Relaxed structures: IrCu

Biaxial strain was applied to IrCu in the (0001) plane. Positive strain is tensile. The atoms and the rest of the lattice relaxed, so that the only stress is the imposed one.

IrCu (P-6m2), +0.75% biaxial strain in the (0001) plane, relaxed in PBEsol (VASP):
{"group": "P-6m2", "cell": {"a": 2.674, "c": 4.25}, "sites": [["Cu", "1f", "2/3", "1/3", 0.5], ["Ir", "1c", "1/3", "2/3", 0]]}

IrCu (P-6m2), +1.5% biaxial strain in the (0001) plane, relaxed in PBEsol (VASP):
{"group": "P-6m2", "cell": {"a": 2.694, "c": 4.225}, "sites": [["Cu", "1f", "2/3", "1/3", 0.5], ["Ir", "1c", "1/3", "2/3", 0]]}

IrCu (P-6m2), +2.25% biaxial strain in the (0001) plane, relaxed in PBEsol (VASP):
{"group": "P-6m2", "cell": {"a": 2.714, "c": 4.199}, "sites": [["Cu", "1f", "2/3", "1/3", 0.5], ["Ir", "1c", "1/3", "2/3", 0]]}

IrCu (P-6m2), +2.25% biaxial strain in the (0001) plane, other dimensions held, relaxed in PBEsol (VASP):
{"group": "P-6m2", "cell": {"a": 2.714, "c": 4.275}, "sites": [["Cu", "1f", "2/3", "1/3", 0.5], ["Ir", "1c", "1/3", "2/3", 0]]}
